Computed properties of HfZrB (P21/m)

HfZrB was derived from Zr2B (R-3m) by making a 1 + 1 superlattice of Zr and Hf (11-20) planes, then rearranging the Hf and Zr atoms into a pattern of space group P21/m.

Method
VASP relaxed the cell in r2SCAN, with PBE PAW potentials (B, Zr_sv, Hf_pv), a 520 eV cutoff, Gaussian smearing of 0.1 eV. A copy was also relaxed with PBEsol (VASP) and the machine-learned potential PET-OMAD-S.

Computing times, on virtual CPUs of a shared Intel Xeon server
Method | k-points | One run
r2SCAN (VASP) | 10×6×3 | not given
r2SCAN (GPAW) | 10×6×3 | 12 min on 8 CPUs
PBEsol (VASP) | 10×6×3 | not given
PET-OMAD-S | n/a | under 1 s on 1 CPU
One run is the wall time to compute the 12-atom cell from scratch, at fixed geometry with those k-points, plus any analysis of its bands, orbitals and charges, which differs between methods.

The density of states is a broadened average over interpolated bands, and can be 20% or more from the value at the Fermi level itself. The k-mesh alone can make changes of about 3% in the density of states, so its trend here is hardly resolved.

Structure
{"space_group": "P21/m (No. 11)", "abc_angstrom": [5.518, 3.18, 11.476], "angles": [90, 99.04, 90], "sites": [["B", "2e", 0.0835, 0.75, 0.0006], ["B", "2e", 0.5835, 0.25, 0.0007], ["Hf", "2e", 0.202, 0.25, 0.8507], ["Zr", "2e", 0.3007, 0.25, 0.1528], ["Zr", "2e", 0.0471, 0.25, 0.3878], ["Hf", "2e", 0.4509, 0.25, 0.609]]}

Stability
At 0 K, PET-OMAD-S finds no imaginary vibration in a supercell of 48 atoms. In r2SCAN another ordering, of space group C2/m, lies 3 meV/atom lower.

Properties
Method | Formation energy (eV/atom) | Volume per atom (Å³) | Bulk modulus (GPa) | Density of states within 0.4 eV of E_F (states/eV per atom)
r2SCAN | −0.512 | 16.57 | n/a | 0.57
PBEsol | −0.519 | 16.14 | n/a | 0.63
PET-OMAD-S | −0.526 | 16.19 | 121 | n/a

It has no band gap in r2SCAN, and the states at the Fermi level are mainly Zr d and Hf d.